Relaxed structures: PdNiAu2

Films of PdNiAu2 with (110) faces were cut to different thicknesses. Each has the bulk's composition, and bare surfaces. Indices refer to the conventional cell of the ordered crystal (Pmmm). On the tetragonal axes of the simpler crystal in which Ni and Pd aren't told apart, (110) is of the type {110}. The in-plane lattice was held at the bulk's, and all atoms relaxed.

The (110) surface of PdNiAu2 (P4/mmm), 4.1 Å film, spin-polarized, relaxed in PBE (VASP):
8
Lattice="7.3906 0 0 0 4.0929 0 0 0 15.0641" pbc="T T F"
Au 1.731 2.104 6.437
Au 5.659 2.104 6.437
Pd 3.695 0.058 6.576
Ni 0 0.059 6.707
Ni 0 2.102 8.357
Pd 3.695 2.104 8.488
Au 1.731 0.057 8.627
Au 5.659 0.057 8.627

The (110) surface of PdNiAu2 (P4/mmm), 6.2 Å film, spin-polarized, relaxed in PBE (VASP):
12
Lattice="7.3906 0 0 0 4.0929 0 0 0 17.1283" pbc="T T F"
Pd 3.695 0.077 6.492
Au 1.674 2.123 6.496
Au 5.717 2.123 6.496
Ni 0 0.077 6.736
Au 1.822 0.077 8.564
Au 5.569 0.077 8.564
Ni 0 2.123 8.564
Pd 3.695 2.123 8.564
Ni 0 0.077 10.393
Pd 3.695 0.077 10.636
Au 1.674 2.123 10.632
Au 5.717 2.123 10.632

The (110) surface of PdNiAu2 (P4/mmm), 8.3 Å film, spin-polarized, relaxed in PBE (VASP):
16
Lattice="7.3906 0 0 0 4.0929 0 0 0 19.1924" pbc="T T F"
Pd 3.695 0.096 6.548
Au 1.674 2.142 6.498
Au 5.717 2.142 6.498
Ni 0 0.096 6.695
Pd 3.695 2.142 8.526
Au 1.756 0.096 8.588
Au 5.634 0.096 8.588
Ni 0 2.142 8.569
Ni 0 0.096 10.623
Au 1.756 2.142 10.604
Au 5.634 2.142 10.604
Pd 3.695 0.096 10.666
Ni 0 2.142 12.498
Pd 3.695 2.142 12.644
Au 1.674 0.096 12.694
Au 5.717 0.096 12.694
